Relaxed structures: Cu3VO4

In Cu3VO4, every O atom was replaced by S or Se. Each began in the structure of Cu3VO4, and the atoms and the lattice relaxed within its symmetry.

Cu3VO4 (I-42m), unstable to distortion according to a learned potential, relaxed in PBEsol (GPAW):
{"group": "I-42m", "cell": {"a": 4.524, "c": 8.905}, "sites": [["Cu", "2b", 0, 0, 0.5], ["Cu", "4d", 0, 0.5, 0.25], ["O", "8i", 0.2258, 0.2258, 0.1141], ["V", "2a", 0, 0, 0]]}

Cu3VS4 (I-42m), relaxed in PBEsol (GPAW):
{"group": "I-42m", "cell": {"a": 5.206, "c": 10.262}, "sites": [["Cu", "2b", 0, 0, 0.5], ["Cu", "4d", 0, 0.5, 0.25], ["S", "8i", 0.2429, 0.2429, 0.1229], ["V", "2a", 0, 0, 0]]}

Cu3VSe4 (I-42m), relaxed in r2SCAN (VASP):
{"group": "I-42m", "cell": {"a": 5.526, "c": 10.883}, "sites": [["Cu", "2b", 0, 0, 0.5], ["Cu", "4d", 0, 0.5, 0.25], ["Se", "8i", 0.2426, 0.2426, 0.1229], ["V", "2a", 0, 0, 0]]}

Cu3VSe4 (I-42m), relaxed in PBEsol (GPAW):
{"group": "I-42m", "cell": {"a": 5.483, "c": 10.814}, "sites": [["Cu", "2b", 0, 0, 0.5], ["Cu", "4d", 0, 0.5, 0.25], ["Se", "8i", 0.244, 0.244, 0.1233], ["V", "2a", 0, 0, 0]]}
